Relaxed structures: RuAl2

In RuAl2, every Al atom was replaced by Cu, Ge or Ag. Each began in the structure of RuAl2, and the atoms and the lattice relaxed within its symmetry.

RuGe2 (I4/mmm), spin-polarized, unstable to distortion according to a learned potential, relaxed in r2SCAN (VASP):
{"group": "I4/mmm", "cell": {"a": 3.33, "c": 8.161}, "sites": [["Ge", "4e", 0, 0, 0.3387], ["Ru", "2a", 0, 0, 0]]}

RuCu2 (I4/mmm), held on the lattice of RuAl2, spin-polarized, relaxed in PBEsol (VASP):
{"group": "I4/mmm", "cell": {"a": 3.122, "c": 8.422}, "sites": [["Cu", "4e", 0, 0, 0.3271], ["Ru", "2a", 0, 0, 0]]}
